Computed properties of Cs2NaLaBr4Cl2 (I4/mmm)

Cs2NaLaBr4Cl2 was built from Cs2NaLaCl6 (Fm-3m) by replacing 66.7% of the Cl by Br in an ordered pattern.

The geometry is from PBEsol (VASP, 450 eV cutoff) under symmetry constraints. Single-point runs followed with the hybrid HSE06@PBE (GPAW). Values from the machine-learned potential SevenNet-l3i5+D3(BJ) follow a separate relaxation.

Computing times, on virtual CPUs of a shared Intel Xeon server
Method | k-points | One run
PBEsol (VASP) | 4×4×4 | not given
r2SCAN (VASP) | 4×4×4 | not given
HSE06@PBE (GPAW) | 2×2×2 | 96 s on 2 CPUs
SevenNet-l3i5+D3(BJ) | n/a | under 1 s on 1 CPU
One run is the wall time to compute the 10-atom cell from scratch, at fixed geometry with those k-points, plus any analysis of its bands, orbitals and charges, which differs between methods.

A machine-learned potential finds that this structure, once disturbed, distorts and gains at least 8 meV per atom. The formation energy's elemental references include the Br2 molecule.

The crystal is tetragonal (I4/mmm). Its primitive cell in extended XYZ format, in Å:
10
Lattice="0 5.7633 5.7633 5.4185 0 5.7633 5.4185 5.7633 0" pbc="T T T"
Na 5.418 5.763 5.763
Cl 2.716 5.763 5.763
Cl 8.121 5.763 5.763
Br 5.418 5.763 2.895
Br 5.418 2.895 5.763
Br 5.418 8.632 5.763
Br 5.418 5.763 8.632
Cs 8.128 8.645 8.645
Cs 2.709 2.882 2.882
La 0 0 0

Na has 4 Br at 2.87 and 2 Cl at 2.70 Å; La has 4 Br at 2.89 and 2 Cl at 2.72 Å.

Method | Band gap (eV) | Formation energy (eV/atom) | Volume per atom (Å³) | Mean electronic permittivity
PBEsol | 4.38 | −2.050 | 36.00 | 3.00
HSE06@PBE | 5.79 | n/a | n/a | n/a
SevenNet-l3i5+D3(BJ) | n/a | −2.162 | 36.56 | n/a

In PBEsol the gap is direct; the valence edge is mainly Br p. LDA in the program GPAW has no result, as it didn't converge within the allowed steps.

At 0 K, PBEsol finds it unstable, with imaginary vibration at the zone centre (down to 36i cm⁻¹).